Relaxed structures: Ga6P3As2Sb

One point defect at a time was put into Ga6P3As2Sb: P vacancy (site 2 of 3); Sb-on-As antisite (site 1 of 2); As vacancy (site 2 of 2). The perfect cell has 24 atoms. Its lattice was held, and the atoms relaxed.

Ga6P3As2Sb (Pm), relaxed in r2SCAN:
{"group": "Pm", "cell": {"a": 5.619, "b": 3.985, "c": 11.973, "beta": 90.02}, "sites": [["As", "1b", 0.7478, 0.5, 0.0021], ["As", "1b", 0.7505, 0.5, 0.6734], ["Ga", "1a", 0.001, 0, 0.6827], ["Ga", "1a", 0.0044, 0, 0.0014], ["Ga", "1a", 0.986, 0, 0.317], ["Ga", "1b", 0.4862, 0.5, 0.8369], ["Ga", "1b", 0.4871, 0.5, 0.1681], ["Ga", "1b", 0.5376, 0.5, 0.4937], ["P", "1a", 0.2488, 0, 0.163], ["P", "1a", 0.2501, 0, 0.8407], ["P", "1b", 0.7509, 0.5, 0.3233], ["Sb", "1a", 0.2496, 0, 0.4976]]}

Ga6P3As2Sb (Pm), relaxed in PBEsol:
{"group": "Pm", "cell": {"a": 5.601, "b": 3.977, "c": 11.949, "beta": 90.02}, "sites": [["As", "1b", 0.7478, 0.5, 0.0022], ["As", "1b", 0.7504, 0.5, 0.6733], ["Ga", "1a", 0.0013, 0, 0.683], ["Ga", "1a", 0.0045, 0, 0.0016], ["Ga", "1a", 0.9857, 0, 0.3167], ["Ga", "1b", 0.4859, 0.5, 0.8369], ["Ga", "1b", 0.4866, 0.5, 0.1683], ["Ga", "1b", 0.538, 0.5, 0.4934], ["P", "1a", 0.2492, 0, 0.163], ["P", "1a", 0.2506, 0, 0.841], ["P", "1b", 0.7512, 0.5, 0.3231], ["Sb", "1a", 0.249, 0, 0.4975]]}

A neutral P vacancy (site 2 of 3) in Ga6P3As2Sb (Pm), 24-atom cell, spin-polarized, relaxed in r2SCAN:
23
Lattice="-5.6191 3.9854 -0.0009 5.6191 3.9854 0.0009 -0.002 3.9854 -11.9729" pbc="T T T"
P 1.407 7.943 -10.093
P -4.212 7.998 -10.094
Ga -2.918 5.978 -10.027
Ga 2.799 5.978 -9.905
Ga 0.075 4.022 -8.141
As -1.404 5.978 -8.085
Ga 0.075 7.934 -8.141
As 4.336 5.978 -7.861
Ga -2.725 5.978 -5.967
Sb 1.583 4.239 -5.938
Sb 1.583 7.718 -5.938
Ga 3.841 5.978 -5.245
Ga -0.27 3.946 -4.078
Ga -0.27 8.01 -4.078
P -1.482 5.978 -3.943
P 1.23 3.919 -2.103
P -4.39 4.051 -2.104
Ga -2.918 5.978 -2.057
Ga 2.369 5.978 -1.827
As -1.484 1.993 -0.111
Ga -0.007 3.983 -0.056
Ga -0.007 7.973 -0.056
As -1.451 5.978 -0.013

A neutral P vacancy (site 2 of 3) in Ga6P3As2Sb (Pm), 24-atom cell, spin-polarized, relaxed in PBEsol:
23
Lattice="-5.6013 3.977 -0.001 5.6013 3.977 0.001 -0.002 3.977 -11.9486" pbc="T T T"
P 1.394 7.93 -10.074
P -4.207 7.978 -10.075
Ga -2.909 5.966 -10.019
Ga 2.777 5.966 -9.868
Ga 0.065 4 -8.121
As -1.417 5.966 -8.057
Ga 0.065 7.931 -8.121
As 4.282 5.966 -7.794
Sb 1.581 4.294 -5.936
Ga -2.743 5.966 -5.943
Sb 1.581 7.637 -5.936
Ga 3.915 5.966 -5.141
Ga -0.267 3.947 -4.065
Ga -0.267 7.984 -4.065
P -1.481 5.966 -3.926
P 1.226 3.916 -2.119
P -4.375 4.038 -2.12
Ga -2.923 5.966 -2.052
Ga 2.416 5.966 -1.916
As -1.475 1.989 -0.13
Ga -0.003 3.981 -0.07
Ga -0.003 7.95 -0.07
As -1.456 5.966 -0.006

A neutral Sb-on-As antisite (site 1 of 2) in Ga6P3As2Sb (Pm), 24-atom cell, relaxed in r2SCAN:
24
Lattice="-5.6191 3.9854 -0.0009 5.6191 3.9854 0.0009 -0.002 3.9854 -11.9729" pbc="T T T"
Ga -2.882 5.978 -10.021
P -4.212 7.972 -10.029
P 1.408 7.969 -10.028
Ga 2.686 5.978 -9.881
Ga -0.011 3.978 -8.161
Ga -0.011 7.979 -8.161
As -1.399 5.978 -8.081
As 4.212 5.978 -7.988
Sb 1.396 3.985 -5.958
Ga -2.609 5.978 -5.959
Sb 1.396 7.971 -5.958
Ga 3.006 5.978 -5.866
P -1.405 5.978 -3.941
P 4.221 5.978 -3.854
Ga -0.095 3.992 -3.809
Ga -0.095 7.964 -3.809
Ga -2.928 5.978 -2.149
P -4.219 3.988 -1.991
P 1.4 3.983 -1.99
Ga 2.743 5.978 -2.012
Ga 0.104 0.085 -0.018
As -1.411 1.993 -0.025
Ga 0.104 3.9 -0.018
Sb -1.42 5.978 -0.024

A neutral Sb-on-As antisite (site 1 of 2) in Ga6P3As2Sb (Pm), 24-atom cell, relaxed in PBEsol:
24
Lattice="-5.6013 3.977 -0.001 5.6013 3.977 0.001 -0.002 3.977 -11.9486" pbc="T T T"
Ga -2.874 5.966 -10.002
P -4.196 7.955 -10.012
P 1.406 7.954 -10.011
Ga 2.676 5.966 -9.858
Ga -0.009 3.969 -8.148
As -1.395 5.966 -8.066
Ga -0.009 7.962 -8.148
As 4.198 5.966 -7.968
Sb 1.389 3.977 -5.945
Ga -2.6 5.966 -5.945
Sb 1.389 7.954 -5.945
Ga 2.999 5.966 -5.847
P -1.4 5.966 -3.932
Ga -0.097 3.985 -3.798
P 4.211 5.966 -3.841
Ga -0.097 7.946 -3.798
Ga -2.922 5.966 -2.148
P -4.204 3.978 -1.987
P 1.398 3.976 -1.986
Ga 2.732 5.966 -2.009
Ga 0.105 0.085 -0.019
As -1.407 1.989 -0.027
Ga 0.105 3.892 -0.019
Sb -1.417 5.966 -0.026

A neutral As vacancy (site 2 of 2) in Ga6P3As2Sb (Pm), 24-atom cell, spin-polarized, relaxed in r2SCAN:
23
Lattice="-5.6191 3.9854 -0.0009 5.6191 3.9854 0.0009 -0.002 3.9854 -11.9729" pbc="T T T"
Ga 0.002 3.984 -11.952
Ga 0.002 7.973 -11.952
As -1.48 9.963 -11.91
Ga 2.355 5.978 -10.206
Ga -2.914 5.978 -9.985
P -4.382 7.896 -9.904
P 1.237 8.045 -9.903
As -1.464 5.978 -8.001
Ga -0.22 3.865 -7.886
Ga -0.22 8.091 -7.886
Ga 3.738 5.978 -6.53
Sb 1.58 4.199 -5.989
Sb 1.58 7.757 -5.989
Ga -2.702 5.978 -5.863
P 4.345 5.978 -4.062
P -1.388 5.978 -3.855
Ga 0.004 4.022 -3.832
Ga 0.004 7.934 -3.832
Ga 2.816 5.978 -2.14
Ga -2.897 5.978 -2.012
P -4.206 3.958 -1.927
P 1.413 4.013 -1.926
As -1.442 1.993 -0.047

A neutral As vacancy (site 2 of 2) in Ga6P3As2Sb (Pm), 24-atom cell, spin-polarized, relaxed in PBEsol:
23
Lattice="-5.6013 3.977 -0.001 5.6013 3.977 0.001 -0.002 3.977 -11.9486" pbc="T T T"
Ga 0.003 3.978 -11.924
Ga 0.003 7.953 -11.924
As -1.478 9.943 -11.877
Ga 2.371 5.966 -10.13
Ga -2.915 5.966 -9.968
P -4.375 7.878 -9.871
P 1.226 8.03 -9.87
As -1.466 5.966 -7.984
Ga -0.218 3.854 -7.87
Ga -0.218 8.077 -7.87
Ga 3.79 5.966 -6.57
Sb 1.582 4.221 -5.974
Sb 1.582 7.71 -5.974
Ga -2.704 5.966 -5.847
P 4.317 5.966 -4.083
Ga -0.007 4.011 -3.825
P -1.388 5.966 -3.847
Ga -0.007 7.92 -3.825
Ga 2.8 5.966 -2.151
Ga -2.89 5.966 -2.001
P -4.196 3.951 -1.925
P 1.405 4.003 -1.924
As -1.444 1.989 -0.055
